Monoclinic AgSbS3 from first principles

This crystal was modelled from AgPS3 (C2/m) by replacing P by Sb.

VASP relaxed the cell in r2SCAN, with PBE PAW potentials (S, Ag, Sb), a 450 eV cutoff, Gaussian smearing of 0.02 eV. That geometry also served for the hybrid HSE06@PBE (GPAW). A copy was also relaxed with PBEsol (VASP).

Computing times, on virtual CPUs of a shared server
Method | k-points | One run
r2SCAN (VASP) | 5×5×5 | not given
PBEsol (VASP) | 5×5×5 | not given
MS2 (VASP) | 5×5×5 | not given
HSE06@PBE (GPAW) | 3×3×3 | 5.8 min on 4 CPUs
One run is the wall time to compute the 10-atom cell from scratch, at fixed geometry with those k-points, plus any analysis of its bands, orbitals and charges, which differs between methods.

The formation energy's elemental references include the S8 molecule.

{"space_group": "C2/m (No. 12)", "abc_angstrom": [12.127, 6.893, 7.732], "angles": [90, 126.99, 90], "sites": [["Sb", "4i", 0.3379, 0, 0.2702], ["S", "4i", 0.6915, 0, 0.0577], ["S", "4h", 0, 0.246, 0.5], ["S", "4i", 0.1551, 0, 0.2895], ["Ag", "4g", 0, 0.2687, 0]]}

Ag has 4 S at 2.62 to 2.63 Å; Sb has 4 S at 2.31 to 2.43 Å.

At 0 K, the machine-learned potential PET-MAD-S 1.6 finds no imaginary vibration in a supercell of 80 atoms.

Property | r2SCAN | HSE06@PBE | PBEsol
Band gap (eV) | 1.09 | 1.84 | 0.45
Formation energy (eV/atom) | −0.084 | n/a | 0.000
Volume per atom (Å³) | 25.81 | n/a | 23.80
Harmonic-mean electron mass (m_e) | 0.272 | n/a | 0.150
Harmonic-mean hole mass (m_e) | n/a | n/a | 0.36

In r2SCAN the gap is indirect; the valence edge is mainly S p and Ag d; the conduction edge is mainly S p and Sb s.